Crystal record: Fe2CrSi2O8 (P-1)

The starting structure is that of Fe3Si2O8 (P21/c), with the Fe on one of its sites replaced by Cr.

VASP relaxed the atoms and the lattice in PBE+U, with PBE PAW potentials (O, Si, Cr_pv, Fe_pv), a 520 eV cutoff, Gaussian smearing of 0.05 eV, U = 3.7 eV on Cr d, U = 5.3 eV on Fe d and 4×5×2 k-points along the computed cell's own vectors. r2SCAN was run once at that geometry, with no U, from the same starting spins. Its potential for Cr has the 3p shell in the core. The spins are collinear and spin–orbit coupling is left out, so no moment has an orbital part. An atom's moment is the part within a sphere round it, so the atoms' moments needn't add up to the cell's. In a test, such moments on V to Ni lay typically 0.2 to 0.4 μB from measured ordered moments. In a test, a search of spin orders like the one below ended with antiparallel spins for three in four known antiferromagnets, and with parallel ones for seven in eight ferromagnets.

Computing times, on virtual CPUs of a shared server
Method | k-points | Work | Runs | Total CPU time
PBE+U (VASP) | 4×5×2 | 1 cell of 26 atoms, relaxed | 20 | 24 h
r2SCAN (VASP) | 4×5×2 | 1 cell of 26 atoms, fixed geometry | 1 | 9 h
A total includes any relaxation, mostly from another method's geometry, and further runs for band edges, spin states, other properties or references, whose cells and meshes can differ.

The PBE+U formation energy is against the pure elements, each relaxed by the same method but with no U on Cr or Fe. It includes the fitted corrections of Wang et al. (2021) that the Materials Project uses: −0.687 eV for each O, −1.999 eV for each Cr and −2.256 eV for each Fe. In a test on known compounds, such values lay typically 0.05 eV per atom from measured enthalpies, and over 0.18 in one case of ten. It doesn't show whether the crystal is stable against other compounds.

Property | Method and value
Net spin moment of the 26-atom cell | PBE+U gives 2.00 μB, r2SCAN gives 0.80 μB
Formation energy | PBE+U gives −2.486 eV/atom
Volume | PBE+U gives 11.43 Å³ per atom

In PBE+U the state given has antiparallel spins that don't cancel, and a gap at the computed k-points. Its spins started with sizes of 4 μB on Cr and 5 μB on Fe. The crystal was first relaxed from a start with parallel spins, and two other patterns of signs were then tried at that geometry. The lower lay 12 meV per atom of Cr or Fe below the first state, so it was relaxed in its turn and was taken further. The first had parallel spins, with a net moment of 24.00 μB for this cell. An order that wasn't tried may lie lower. While the symmetry was kept, the lowest of these states had partly filled d levels and no gap. So it was relaxed again with no symmetry, which lets the d orbitals fill otherwise. That lowered it by 31 meV per atom, and gave the structure and values here. The orders weren't compared again. Any distortions of under 0.02 Å were then averaged out. The crystal started in the space group P21/c and ended in P-1. That change may belong to this one state at 0 K, and need not be seen in a sample. r2SCAN reached another spin state than PBE+U did.

The crystal is triclinic (P-1). Its 26-atom cell in extended XYZ format, in Å:
26
Lattice="5.9591 0.0168 -0.0189 0.0136 4.7991 0.0035 -0.2326 0.0069 10.3879" pbc="T T T"
O 5.816 1.136 1.59
O 0.018 3.606 3.511
O -0.078 3.683 8.769
O 5.721 1.213 6.848
O 2.509 3.333 3.251
O 3.201 0.874 1.791
O 3.23 1.486 7.108
O 2.538 3.945 8.568
O 1.235 1.098 4.093
O 4.599 3.513 0.929
O 4.345 1.015 9.792
O 1.245 3.354 5.695
O 1.394 3.804 0.567
O 4.504 3.721 6.266
O 1.14 1.306 9.43
O 4.494 1.465 4.664
Si 4.477 0.328 0.918
Si 1.312 2.728 4.184
Si 1.262 4.491 9.441
Si 4.427 2.091 6.175
Cr 5.856 4.817 5.172
Cr 5.733 2.421 10.364
Fe 4.304 2.479 2.809
Fe 1.526 0.019 2.313
Fe 4.212 4.799 8.046
Fe 1.435 2.34 7.55

Spin moments in μB, in the same order of atoms:
PBE+U: 0.06 0.02 0.06 0.02 0.08 0.10 0.08 0.10 0.04 −0.01 0.09 −0.02 0.09 0.04 −0.01 −0.02 0.00 0.00 0.00 0.00 2.97 −2.93 −3.74 4.32 4.32 −3.74
r2SCAN: 0.04 −0.01 0.04 −0.01 0.02 0.06 0.03 0.06 0.05 −0.04 0.08 −0.04 0.08 0.05 −0.04 −0.04 0.00 0.00 0.00 0.00 2.92 −2.88 −3.84 4.03 4.03 −3.83